Crystal record: V2NP (R-3m)

This crystal was built from Ti2NP (R-3m; itself made from TiN by substitution) by replacing Ti by V.

How was it computed?
GPAW relaxed the cell in PBE, with GPAW's PBE PAW data sets, plane waves to 850 eV, Gaussian smearing of 0.1 eV. A copy was also relaxed with the machine-learned potential PET-OMat-S.

Computing times, on virtual CPUs of a shared server
Method | k-points | One run
PBE (GPAW) | 13×13×13 | 3.9 min on 8 CPUs
PET-OMat-S | n/a | under 1 s on 1 CPU
One run is the wall time to compute the 4-atom cell from scratch, at fixed geometry with those k-points, plus any analysis of its bands, orbitals and charges, which differs between methods.

The density of states is a broadened average over interpolated bands, and can be 20% or more from the value at the Fermi level itself. The formation energy's elemental references include orthorhombic P. The Fermi velocity is from interpolated bands, which at times puts it 10 to 20% too low.

Where are the atoms?
The crystal is trigonal (R-3m). Its primitive cell in POSCAR format:
V2NP
1.0
-3.02 0 0
1.51 -2.6154 0
1.51 0.8718 5.6929
N P V
1 1 2
Direct
0 0 0
0 0.5 0.5
0.5464 0.2732 0.8197
0.4536 0.7268 0.1803

What does the calculation predict?
Formation energy (eV/atom): PBE gives −0.794, PET-OMat-S gives −0.844
Volume per atom (Å³): PBE gives 11.24, PET-OMat-S gives 11.24
Bulk modulus (GPa): PET-OMat-S gives 211
Density of states at E_F (states/eV per atom): PBE gives 0.71
Mean Fermi velocity (10⁵ m/s): PBE gives 2.5

It has no band gap in PBE, and the states at the Fermi level are mainly V d.

What is known of its stability?
At 0 K, PET-OMat-S finds no imaginary vibration in a supercell of 16 atoms.